ScHfSnN (P-6m2)

This crystal was modelled from ScTiSnN (P-6m2) by replacing Ti by Hf.

We optimised the atoms and lattice with plane-wave r2SCAN in our DFT code, keeping the symmetry. For comparison we relaxed it with PBEsol (our DFT code) and the machine-learned potential SevenNet-0.

Computing times, on virtual CPUs of a shared AMD EPYC server
Method | k-points | One run
r2SCAN (our DFT code) | 13×13×3 | 71 s on 1 CPU
PBEsol (our DFT code) | 13×13×3 | 45 s on 1 CPU
rSCAN (VASP) | 13×13×3 | not given
HSE06 (our DFT code) | 11×11×3 | 37 s on 8 CPUs
HISS (our DFT code) | 11×11×3 | 44 s on 8 CPUs
SevenNet-0 | n/a | under 1 s on 1 CPU
One run is the wall time to compute the 8-atom cell from scratch, at fixed geometry with those k-points, plus any analysis of its bands, orbitals and charges, which differs between methods.

The resistivity is only the part that phonons cause in a perfect, ordered crystal, by the Boltzmann equation with harmonic phonons and no thermal expansion. In tests, half of 74 compounds measured 1.1 to 2 times r2SCAN's value, or 1.2 to 2.1 times PBEsol's, in part from their defects. A quarter measured more, carbides often several times as much, and a few about a third less than was computed. Spin-orbit coupling is left out, and can matter with Hf: in tests with Ta, W, Re, Ir and Pt, leaving it out put the resistivity 4 to 36% low. The mean over directions is the inverse of the mean conductivity, and is near a polycrystal's value.

The crystal is hexagonal (P-6m2). Its primitive cell in POSCAR format:
ScHfSnN
1.0
3.2655 0 0
-1.6328 2.828 0
0 0 14.4463
N Sc Hf Sn
2 2 2 2
Direct
0.6667 0.3333 0.2515
0.6667 0.3333 0.7485
0 0 0.3323
0 0 0.6677
0.3333 0.6667 0.1635
0.3333 0.6667 0.8365
0 0 0
0.3333 0.6667 0.5

Property | r2SCAN | PBEsol | SevenNet-0
Formation energy (eV/atom) | −1.286 | −1.314 | −1.209
Volume per atom (Å³) | 16.68 | 16.33 | 17.06
Resistivity from phonons at 300 K (mean over directions), in μΩ cm | 22.9 | 20.0 | n/a
Bulk modulus (GPa) | n/a | 139 | 141

It has no band gap in r2SCAN, and the states at the Fermi level are mainly Sc d and Hf d. It has none in HSE06 or HISS either.

At 0 K, r2SCAN finds no imaginary vibration in a supercell of 400 atoms.